Relaxed structures: FePdNi2

Superlattices of FePdNi2 and FePtNi2 were built with (010) interfaces. Each has n planes of Pd and then n of Pt, and n was varied. Each stands free: its atoms and lattice relaxed, so the two kinds of layer share one in-plane lattice. The two pure crystals are given unstrained, in the same structure.

Fe2PdPtNi4 (Pmm2), 1 + 1 superlattice, spin-polarized, relaxed in PBEsol (VASP):
{"group": "Pmm2", "cell": {"a": 3.605, "b": 3.638, "c": 7.232}, "sites": [["Fe", "1a", 0, 0, 0.0104], ["Fe", "1a", 0, 0, 0.4893], ["Ni", "1b", 0, 0.5, 0.2606], ["Ni", "1b", 0, 0.5, 0.7402], ["Ni", "1c", 0.5, 0, 0.2601], ["Ni", "1d", 0.5, 0.5, 0.4914], ["Pd", "1c", 0.5, 0, 0.7383], ["Pt", "1d", 0.5, 0.5, 0.0096]]}

FePtNi2 (Pmm2), spin-polarized, relaxed in PBEsol (VASP):
{"group": "Pmm2", "cell": {"a": 3.606, "b": 3.66, "c": 7.236}, "sites": [["Fe", "1a", 0, 0, 0.0107], ["Fe", "1a", 0, 0, 0.4886], ["Ni", "1b", 0, 0.5, 0.2605], ["Ni", "1b", 0, 0.5, 0.7401], ["Ni", "1c", 0.5, 0, 0.2598], ["Ni", "1d", 0.5, 0.5, 0.4913], ["Pt", "1c", 0.5, 0, 0.738], ["Pt", "1d", 0.5, 0.5, 0.0109]]}
